Crystal record: MgCdHgS3 (P-4m2)

This crystal was derived from MgCdHgTe3 (P-4m2; itself made from CdTe by substitution) by replacing Te by S.

r2SCAN: meta-GGA DFT (our DFT code), gave the structure
HSE06: hybrid DFT (VASP), at the r2SCAN geometry

Computing times, on virtual CPUs of a shared AMD EPYC server
Method | k-points | One run
r2SCAN (our DFT code) | 6×6×2 | 97 s on 1 CPU
GLLB-SC (GPAW) | 6×6×2 | not given
HSE06 (VASP) | 4×4×1 | not given
DD-r2SCANH (our DFT code) | 4×4×1 | 68 s on 2 CPUs
One run is the wall time to compute the 12-atom cell from scratch, at fixed geometry with those k-points, plus any analysis of its bands, orbitals and charges, which differs between methods. One run of DD-r2SCANH (our DFT code) leaves out the run for its permittivity.

Spin-orbit coupling is left out of the properties listed below, though the crystal holds Hg. The formation energy's elemental references include the S8 molecule. For the thermal conductivity, force constants were fitted to randomly displaced supercells, with k-meshes of their own, for the phonons' Boltzmann equation with three-phonon, four-phonon and isotope scattering. The crystal is perfect, ordered and at its 0 K volume, and conduction and scattering by electrons are left out. With r2SCAN or PBEsol, half of about 90 measured crystals came within a fifth and nine in ten within a factor of 2, not counting the softest and most anharmonic, for which no value is given. Heat that tunnels between modes is added, by Wigner's formula. A random alloy can conduct several times less than an ordered one, and tens of times less if its masses differ widely. A learned potential lacks long-range dipole forces, and is typically 10 to 25% from DFT.

The crystal is tetragonal (P-4m2). Its primitive cell in extended XYZ format, in Å:
12
Lattice="4.1308 0 0 0 4.1308 0 0 0 17.3295" pbc="T T T"
Mg 2.065 2.065 14.484
Mg 2.065 2.065 2.845
Cd 0 0 11.659
Cd 0 0 5.67
S 0 2.065 15.809
S 2.065 0 1.521
S 0 2.065 4.181
S 2.065 0 7.148
S 0 2.065 10.181
S 2.065 0 13.149
Hg 0 0 0
Hg 2.065 2.065 8.665

Property | Method and value
Band gap (eV) | r2SCAN gives 1.40, HSE06 gives 1.99
Formation energy (eV/atom) | r2SCAN gives −0.902
Volume per atom (Å³) | r2SCAN gives 24.64
Mean lattice thermal conductivity at 300 K (W/(m K)) | r2SCAN gives 2.15

In r2SCAN the gap is direct; the valence edge is mainly S p.

At 0 K, r2SCAN finds no imaginary vibration at the zone centre, though PBEsol in our DFT code finds a vibration that is very soft or unstable.